Relaxed structures: RhCo3Ni4Al8

A uniaxial stress strained RhCo3Ni4Al8 along [001]. Positive strain is tensile. The atoms and the rest of the lattice relaxed, so that the only stress is the imposed one.

RhCo3Ni4Al8 (P4/mmm), -1.2% uniaxial strain along [001], relaxed in LDA:
{"group": "P4/mmm", "cell": {"a": 2.845, "c": 22.496}, "sites": [["Al", "2g", 0, 0, 0.0606], ["Al", "2g", 0, 0, 0.185], ["Al", "2g", 0, 0, 0.3067], ["Al", "2g", 0, 0, 0.4315], ["Co", "1c", 0.5, 0.5, 0], ["Co", "2h", 0.5, 0.5, 0.2454], ["Ni", "2h", 0.5, 0.5, 0.1226], ["Ni", "2h", 0.5, 0.5, 0.3691], ["Rh", "1d", 0.5, 0.5, 0.5]]}

RhCo3Ni4Al8 (P4/mmm), +1.2% uniaxial strain along [001], relaxed in LDA:
{"group": "P4/mmm", "cell": {"a": 2.817, "c": 23.042}, "sites": [["Al", "2g", 0, 0, 0.0605], ["Al", "2g", 0, 0, 0.1851], ["Al", "2g", 0, 0, 0.3063], ["Al", "2g", 0, 0, 0.4315], ["Co", "1c", 0.5, 0.5, 0], ["Co", "2h", 0.5, 0.5, 0.2454], ["Ni", "2h", 0.5, 0.5, 0.1228], ["Ni", "2h", 0.5, 0.5, 0.3689], ["Rh", "1d", 0.5, 0.5, 0.5]]}

RhCo3Ni4Al8 (P4/mmm), +2.4% uniaxial strain along [001], relaxed in LDA:
{"group": "P4/mmm", "cell": {"a": 2.803, "c": 23.315}, "sites": [["Al", "2g", 0, 0, 0.0604], ["Al", "2g", 0, 0, 0.1852], ["Al", "2g", 0, 0, 0.3062], ["Al", "2g", 0, 0, 0.4315], ["Co", "1c", 0.5, 0.5, 0], ["Co", "2h", 0.5, 0.5, 0.2454], ["Ni", "2h", 0.5, 0.5, 0.1229], ["Ni", "2h", 0.5, 0.5, 0.3688], ["Rh", "1d", 0.5, 0.5, 0.5]]}

RhCo3Ni4Al8 (P4/mmm), +2.4% uniaxial strain along [001], relaxed in r2SCAN:
{"group": "P4/mmm", "cell": {"a": 2.834, "c": 23.536}, "sites": [["Al", "2g", 0, 0, 0.0606], ["Al", "2g", 0, 0, 0.1851], ["Al", "2g", 0, 0, 0.3065], ["Al", "2g", 0, 0, 0.4317], ["Co", "1c", 0.5, 0.5, 0], ["Co", "2h", 0.5, 0.5, 0.2455], ["Ni", "2h", 0.5, 0.5, 0.1229], ["Ni", "2h", 0.5, 0.5, 0.3689], ["Rh", "1d", 0.5, 0.5, 0.5]]}

RhCo3Ni4Al8 (P4/mmm), +2.4% uniaxial strain along [001], other dimensions held, relaxed in LDA:
{"group": "P4/mmm", "cell": {"a": 2.831, "c": 23.315}, "sites": [["Al", "2g", 0, 0, 0.0604], ["Al", "2g", 0, 0, 0.1852], ["Al", "2g", 0, 0, 0.3063], ["Al", "2g", 0, 0, 0.4317], ["Co", "1c", 0.5, 0.5, 0], ["Co", "2h", 0.5, 0.5, 0.2455], ["Ni", "2h", 0.5, 0.5, 0.1228], ["Ni", "2h", 0.5, 0.5, 0.3689], ["Rh", "1d", 0.5, 0.5, 0.5]]}
